Relaxed structures: Ba2HfZrO6

One point defect at a time was put into Ba2HfZrO6: Hf-on-Ba antisite; Li interstitial. The perfect cell has 30 atoms. Its lattice was held, and the atoms relaxed.

A neutral Hf-on-Ba antisite in Ba2HfZrO6 (P4/mmm), 30-atom cell, spin-polarized, relaxed in PBEsol (VASP):
{"group": "Cmm2", "cell": {"a": 5.889, "b": 17.666, "c": 8.33}, "sites": [["Ba", "2a", 0, 0, 0.2904], ["Ba", "4e", 0, 0.3323, 0.2601], ["Ba", "4e", 0, 0.3349, 0.7417], ["Hf", "2a", 0, 0, 0.887], ["Hf", "2b", 0, 0.5, 0.508], ["Hf", "4e", 0, 0.1652, 0.502], ["O", "2b", 0, 0.5, 0.2443], ["O", "2b", 0, 0.5, 0.7468], ["O", "4c", 0.25, 0.25, 0.0048], ["O", "4c", 0.25, 0.25, 0.4855], ["O", "4e", 0, 0.1615, 0.2462], ["O", "4e", 0, 0.1764, 0.7448], ["O", "8f", 0.2369, 0.0799, 0.9737], ["O", "8f", 0.2415, 0.4139, 0.4903], ["Zr", "2b", 0, 0.5, 0.9989], ["Zr", "4e", 0, 0.17, 0.9992]]}

A neutral Li interstitial in Ba2HfZrO6 (P4/mmm), 30-atom cell, relaxed in PBEsol (VASP):
31
Lattice="-4.1639 -4.1639 0 0 0 -8.3299 8.3278 -4.1639 0" pbc="T T T"
O 6.199 -4.181 -8.319
O 2.128 -4.147 -8.319
O -2.082 -4.164 -8.163
Ba 4.164 -4.164 -6.26
Ba 7.938 -4.184 -6.273
Ba 0.39 -4.144 -6.273
O 2.082 -6.246 -6.229
Li -2.082 -4.164 -6.226
O -2.093 -2.15 -6.226
O 2.093 -2.014 -6.226
O -2.082 -4.164 -4.29
O 4.154 -6.262 -4.157
O 0.01 -6.23 -4.157
O 6.224 -4.178 -4.172
O 2.103 -4.149 -4.172
Hf -2.097 -2.106 -4.151
O 0 -2.082 -4.152
Hf 2.097 -2.058 -4.151
Hf 2.082 -6.246 -4.141
O 2.082 -6.246 -2.104
Ba 4.164 -4.164 -2.075
Ba 8.305 -4.178 -2.081
Ba 0.023 -4.15 -2.081
O -2.095 -2.174 -2.102
O 2.095 -1.99 -2.102
O 4.153 -6.286 -0.009
O 0.011 -6.206 -0.009
Zr 2.082 -6.246 -0.034
Zr -2.099 -2.111 -0.018
O 0 -2.082 -0.013
Zr 2.099 -2.053 -0.018
